Relaxed structures: NbMoS3Se

Sheets with different numbers of (100) layers were taken from layered NbMoS3Se, stacked as in the bulk. Indices refer to the conventional cell of the ordered crystal (Cm). Each sheet stands free in vacuum, and its atoms and in-plane lattice relaxed.

NbMoS3Se (Cm), spin-polarized, relaxed in rVV10:
{"group": "Cm", "cell": {"a": 12.495, "b": 3.339, "c": 11.551, "beta": 97.08}, "sites": [["Mo", "2a", 0.0011, 0, 0.5036], ["Mo", "2a", 0.4988, 0, 0.7507], ["Nb", "2a", 0.0008, 0, 0.9935], ["Nb", "2a", 0.0008, 0.5, 0.2524], ["S", "2a", 0.1204, 0, 0.6858], ["S", "2a", 0.1267, 0, 0.1808], ["S", "2a", 0.1279, 0.5, 0.9287], ["S", "2a", 0.3725, 0, 0.8967], ["S", "2a", 0.3745, 0.5, 0.1478], ["S", "2a", 0.3785, 0, 0.4042], ["Se", "2a", 0.1406, 0.5, 0.4404], ["Se", "2a", 0.3613, 0.5, 0.6494]]}

A sheet of NbMoS3Se (Cm), 1 layer, spin-polarized, relaxed in rVV10:
12
Lattice="11.5259 0 0 0 3.3276 0 0 0 16.4634" pbc="T T F"
Se 3.853 0 6.479
S 1.003 1.664 6.629
S 9.629 0 6.695
S 6.667 1.664 6.686
Nb 0.086 0 8.225
Mo 5.741 0 8.233
Mo 2.887 1.664 8.19
Nb 8.547 1.664 8.244
S 3.816 0 9.717
S 9.645 0 9.784
S 1.037 1.664 9.8
Se 6.637 1.664 10.008

A sheet of NbMoS3Se (Cm), 2 layers, spin-polarized, relaxed in rVV10:
24
Lattice="11.539 0 0 0 3.3327 0 0 0 22.6622" pbc="T T F"
Se 3.851 0 6.476
S 1.006 1.666 6.627
S 9.65 0 6.664
S 6.682 1.666 6.686
Nb 0.086 0 8.223
Mo 5.742 0 8.226
Mo 2.888 1.666 8.191
Nb 8.605 1.666 8.22
S 3.821 0 9.702
S 9.652 0 9.775
S 1.032 1.666 9.797
Se 6.674 1.666 9.965
Se 4.607 1.666 12.705
S 1.766 0 12.84
S 7.447 0 12.913
S 10.404 1.666 12.892
Mo 3.647 0 14.405
Nb 9.351 0 14.447
Nb 0.848 1.666 14.431
Mo 6.503 1.666 14.441
S 4.581 1.666 15.931
S 1.795 0 16.011
S 10.42 1.666 15.996
Se 7.414 0 16.205
